Relaxed structures: CuInS2

Biaxial strain was applied to CuInS2 in the (100) plane. Positive strain is tensile. The atoms and the rest of the lattice relaxed, so that the only stress is the imposed one.

CuInS2 (I-42d), -1% biaxial strain in the (100) plane, relaxed in PBE (VASP):
{"group": "I2_12_12_1", "cell": {"a": 5.522, "b": 5.65, "c": 11.125}, "sites": [["Cu", "4c", 0, 0.25, 0.3753], ["In", "4c", 0, 0.25, 0.8746], ["S", "4a", 0.2195, 0, 0.25], ["S", "4b", 0.25, 0.4716, 0.5]]}

CuInS2 (I-42d), -2% biaxial strain in the (100) plane, relaxed in PBE (VASP):
{"group": "I2_12_12_1", "cell": {"a": 5.467, "b": 5.721, "c": 11.012}, "sites": [["Cu", "4c", 0, 0.25, 0.3756], ["In", "4c", 0, 0.25, 0.8742], ["S", "4a", 0.2183, 0, 0.25], ["S", "4b", 0.25, 0.4725, 0.5]]}

CuInS2 (I-42d), -3% biaxial strain in the (100) plane, relaxed in PBE (VASP):
{"group": "I2_12_12_1", "cell": {"a": 5.411, "b": 5.793, "c": 10.9}, "sites": [["Cu", "4c", 0, 0.25, 0.376], ["In", "4c", 0, 0.25, 0.8737], ["S", "4a", 0.217, 0, 0.25], ["S", "4b", 0.25, 0.4736, 0.5]]}

CuInS2 (I-42d), -3% biaxial strain in the (100) plane, other dimensions held, relaxed in PBE (VASP):
{"group": "I2_12_12_1", "cell": {"a": 5.411, "b": 5.578, "c": 10.9}, "sites": [["Cu", "4c", 0, 0.25, 0.3754], ["In", "4c", 0, 0.25, 0.8745], ["S", "4a", 0.2172, 0, 0.25], ["S", "4b", 0.25, 0.4701, 0.5]]}
